Relaxed structures: HAl5O8

In HAl5O8, one Al atom in 10 (site 2 of 3) was replaced by Zn or Sn. All runs used one cell of 28 atoms, in which the atoms and the lattice relaxed.

HAl5O8 (P63mc), relaxed in r2SCAN:
{"group": "P6_3mc", "cell": {"a": 5.577, "c": 8.762}, "sites": [["Al", "2b", "1/3", "2/3", 0.048], ["Al", "2b", "1/3", "2/3", 0.6587], ["Al", "6c", 0.1657, 0.3315, 0.3657], ["H", "2a", 0, 0, 0.0965], ["O", "2a", 0, 0, 0.4849], ["O", "2b", "1/3", "2/3", 0.2548], ["O", "6c", 0.0288, 0.5144, 0.5012], ["O", "6c", 0.166, 0.3319, 0.7628]]}

HAl5O8 (P63mc), relaxed in PBE:
{"group": "P6_3mc", "cell": {"a": 5.635, "c": 8.85}, "sites": [["Al", "2b", "1/3", "2/3", 0.0471], ["Al", "2b", "1/3", "2/3", 0.6596], ["Al", "6c", 0.1658, 0.3315, 0.3656], ["H", "2a", 0, 0, 0.0962], ["O", "2a", 0, 0, 0.4845], ["O", "2b", "1/3", "2/3", 0.2544], ["O", "6c", 0.0291, 0.5145, 0.5014], ["O", "6c", 0.1659, 0.3319, 0.7632]]}

Zn substituting for Al (site 2 of 3) in HAl5O8 (P63mc), 1 in 10, spin-polarized, relaxed in r2SCAN:
28
Lattice="5.6039 0 0 -2.8019 4.8531 0 0 0 8.8828" pbc="T T T"
Al 0 3.235 0.45
H 0 0 0.812
Zn 2.802 1.618 1.406
O 0 3.235 2.291
O 1.309 0.756 2.364
O 4.294 0.756 2.364
O 2.802 3.341 2.364
Al 0 1.615 3.307
Al -1.403 4.045 3.307
Al 1.403 4.045 3.307
O 0 0 4.361
O -1.29 2.491 4.449
O 1.29 2.491 4.449
O 0 4.725 4.449
Al 2.802 1.618 4.905
H 0 0 5.34
Al 0 3.235 5.896
O 0 1.593 6.741
O 2.802 1.618 6.698
O -1.422 4.057 6.741
O 1.422 4.057 6.741
Al 1.395 0.805 7.682
Al 4.209 0.805 7.682
Al 2.802 3.242 7.682
O 0 0 8.717
O 2.802 0.091 8.805
O 1.479 2.381 8.805
O 4.125 2.381 8.805

Zn substituting for Al (site 2 of 3) in HAl5O8 (P63mc), 1 in 10, spin-polarized, relaxed in PBE:
28
Lattice="5.6662 0 0 -2.8331 4.907 0 0 0 8.9775" pbc="T T T"
Al 0 3.271 0.448
H 0 0 0.816
Zn 2.833 1.636 1.434
O 0 3.271 2.311
O 1.322 0.763 2.397
O 4.345 0.763 2.397
O 2.833 3.381 2.397
Al 0 1.631 3.341
Al -1.42 4.091 3.341
Al 1.42 4.091 3.341
O 0 0 4.41
O -1.303 2.519 4.5
O 1.303 2.519 4.5
O 0 4.776 4.5
Al 2.833 1.636 4.949
H 0 0 5.398
Al 0 3.271 5.962
O 0 1.61 6.815
O 2.833 1.636 6.764
O -1.439 4.102 6.815
O 1.439 4.102 6.815
Al 1.411 0.815 7.762
Al 4.255 0.815 7.762
Al 2.833 3.277 7.762
O 0 0 8.806
O 2.833 0.09 8.893
O 1.495 2.408 8.893
O 4.171 2.408 8.893

Sn substituting for Al (site 2 of 3) in HAl5O8 (P63mc), 1 in 10, spin-polarized, relaxed in r2SCAN:
28
Lattice="5.6645 0 0 -2.8322 4.9056 0 0 0 9.1087" pbc="T T T"
Al 0 3.27 0.429
H 0 0 0.74
Sn 2.832 1.635 1.507
O 0 3.27 2.347
O 1.313 0.758 2.574
O 4.352 0.758 2.574
O 2.832 3.39 2.574
Al 0 1.627 3.466
Al -1.423 4.092 3.466
Al 1.423 4.092 3.466
O 0 0 4.528
O -1.295 2.523 4.598
O 1.295 2.523 4.598
O 0 4.766 4.598
Al 2.832 1.635 5.024
H 0 0 5.504
Al 0 3.27 6.049
O 2.832 1.635 6.837
O 0 1.6 6.873
O -1.446 4.105 6.873
O 1.446 4.105 6.873
Al 1.403 0.81 7.793
Al 4.262 0.81 7.793
Al 2.832 3.286 7.793
O 0 0 8.872
O 2.832 0.046 8.917
O 1.456 2.43 8.917
O 4.208 2.43 8.917

Sn substituting for Al (site 2 of 3) in HAl5O8 (P63mc), 1 in 10, spin-polarized, relaxed in PBE (doubtful):
28
Lattice="5.7312 0 0 -2.8656 4.9634 0 0 0 9.1738" pbc="T T T"
Al 0 3.309 0.433
H 0 0 0.75
Sn 2.866 1.654 1.513
O 0 3.309 2.361
O 1.318 0.761 2.574
O 4.414 0.761 2.574
O 2.866 3.442 2.574
Al 0 1.644 3.482
Al -1.442 4.141 3.482
Al 1.442 4.141 3.482
O 0 0 4.559
O -1.311 2.552 4.629
O 1.311 2.552 4.629
O 0 4.822 4.629
Al 2.866 1.654 5.049
H 0 0 5.545
Al 0 3.309 6.1
O 0 1.621 6.93
O 2.866 1.654 6.888
O -1.462 4.153 6.93
O 1.462 4.153 6.93
Al 1.417 0.818 7.85
Al 4.314 0.818 7.85
Al 2.866 3.327 7.85
O 0 0 8.937
O 2.866 0.054 9.001
O 1.48 2.455 9.001
O 4.252 2.455 9.001
